Relaxed structures: KFeCl4

In KFeCl4, one Cl atom in 16 (site 2 of 4) was replaced by S or Se. All runs used one cell of 24 atoms, in which the atoms and the lattice relaxed.

KFeCl4 (P21/c), spin-polarized, relaxed in PBEsol (VASP):
{"group": "P2_1/c", "cell": {"a": 7.205, "b": 9.918, "c": 12.059, "beta": 126.65}, "sites": [["Cl", "4e", 0.1243, 0.1818, 0.4437], ["Cl", "4e", 0.1778, 0.0468, 0.1859], ["Cl", "4e", 0.2653, 0.6684, 0.9428], ["Cl", "4e", 0.3045, 0.0327, 0.8117], ["Fe", "4e", 0.068, 0.0068, 0.3173], ["K", "4e", 0.4239, 0.7436, 0.7462]]}

S substituting for Cl (site 2 of 4) in KFeCl4 (P21/c), 1 in 16, spin-polarized, relaxed in r2SCAN (VASP):
24
Lattice="-7.3331 -0.0235 -0.2217 0.4433 -0.1552 -9.4626 -0.0277 -9.9856 -0.1643" pbc="T T T"
K -2.732 -3.799 -9.551
Fe -6.915 -1.298 -9.084
Cl -1.371 -6.744 -9.048
Cl -5.194 -5.976 -8.888
Cl -6.44 -9.531 -8.023
Cl -0.2 -2.994 -7.641
Cl -2.864 -9.4 -6.898
Cl -3.968 -2.875 -6.734
S -5.211 -6.537 -5.622
Cl -1.608 -5.638 -5.481
Fe -3.454 -1.129 -5.502
K -0.397 -8.645 -4.982
K -6.586 -3.587 -4.869
Fe -3.475 -6.12 -4.419
Cl -5.25 -0.683 -4.309
Cl -1.735 -1.559 -4.2
Cl -2.982 -7.917 -3.221
Cl -4.076 -4.482 -3.044
Cl -6.658 -7.665 -2.275
Cl -0.421 -4.231 -1.746
Fe -7.296 -6.096 -0.87
Cl -5.545 -1.554 -0.805
Cl -1.737 -0.697 -0.715
K -4.215 -8.648 -0.407

S substituting for Cl (site 2 of 4) in KFeCl4 (P21/c), 1 in 16, spin-polarized, relaxed in PBEsol (VASP):
24
Lattice="-7.1751 -0.0039 -0.2319 0.4229 -0.0058 -9.5402 -0.0053 -10.0248 -0.0064" pbc="T T T"
K -2.7 -3.645 -9.622
Cl -1.423 -6.538 -8.969
Cl -5.097 -5.809 -8.957
Fe 0.373 -1.122 -8.925
Cl -6.33 -9.402 -7.946
Cl -0.178 -2.851 -7.714
Cl -2.788 -9.348 -6.78
Cl -3.818 -2.791 -6.763
Fe -3.35 -1.039 -5.551
S -4.882 -6.396 -5.461
Cl -1.447 -5.666 -5.386
K -6.437 -3.503 -4.936
K -0.304 -8.571 -4.823
Cl -5.141 -0.629 -4.36
Fe -3.297 -6.02 -4.255
Cl -1.653 -1.423 -4.225
Cl -3.036 -7.883 -3.181
Cl -3.972 -4.284 -3.141
Cl -6.651 -7.854 -2.034
Cl -0.429 -4.375 -1.779
Cl -5.443 -1.524 -0.824
Cl -1.759 -0.735 -0.696
Fe -0.018 -6.136 -0.562
K -4.132 -8.655 -0.216

Se substituting for Cl (site 2 of 4) in KFeCl4 (P21/c), 1 in 16, spin-polarized, relaxed in r2SCAN (VASP):
24
Lattice="-7.3657 -0.0376 -0.2032 0.4672 -0.1591 -9.4335 -0.0469 -10.0364 -0.1759" pbc="T T T"
K -2.723 -3.81 -9.507
Cl -1.373 -6.779 -9.015
Fe -6.931 -1.316 -9.037
Cl -5.213 -6.024 -8.845
Cl -6.47 -9.592 -7.999
Cl -0.183 -2.992 -7.602
Cl -2.861 -9.521 -6.917
Cl -3.977 -2.926 -6.688
Se -5.228 -6.592 -5.747
Fe -3.459 -1.167 -5.479
Cl -1.554 -5.657 -5.427
K -0.447 -8.722 -4.968
K -6.61 -3.586 -4.802
Fe -3.444 -6.132 -4.396
Cl -5.256 -0.682 -4.301
Cl -1.749 -1.585 -4.161
Cl -3.01 -7.964 -3.221
Cl -4.107 -4.522 -3.013
Cl -6.711 -7.695 -2.263
Cl -0.435 -4.246 -1.72
Fe -7.355 -6.139 -0.848
Cl -5.586 -1.57 -0.79
Cl -1.75 -0.701 -0.71
K -4.257 -8.702 -0.424

Se substituting for Cl (site 2 of 4) in KFeCl4 (P21/c), 1 in 16, spin-polarized, relaxed in PBEsol (VASP):
24
Lattice="-7.2531 -0.0277 -0.1781 0.489 -0.2292 -9.2972 -0.0296 -10.1489 -0.2451" pbc="T T T"
Cl -1.502 -6.716 -8.884
Fe 0.435 -1.204 -8.721
Cl -5.242 -6.117 -8.534
Cl -6.381 -9.635 -7.923
Cl -0.153 -2.934 -7.531
Cl -2.738 -9.787 -6.881
Cl -3.789 -3.098 -6.638
Se -4.932 -6.756 -5.863
Fe -3.333 -1.342 -5.424
Cl -1.339 -5.912 -5.291
K -0.357 -8.923 -4.852
K -6.432 -3.789 -4.805
Fe -3.308 -6.338 -4.411
Cl -5.16 -0.907 -4.295
Cl -1.664 -1.739 -4.069
Cl -3.146 -8.26 -3.388
Cl -4.03 -4.761 -3.052
Cl -6.724 -7.703 -2.106
Cl -0.308 -4.21 -1.639
Cl -5.498 -1.392 -0.777
Cl -1.741 -0.57 -0.757
Fe -0.081 -6.088 -0.568
K -4.2 -8.666 -0.419
K -3.125 -3.504 -0.238
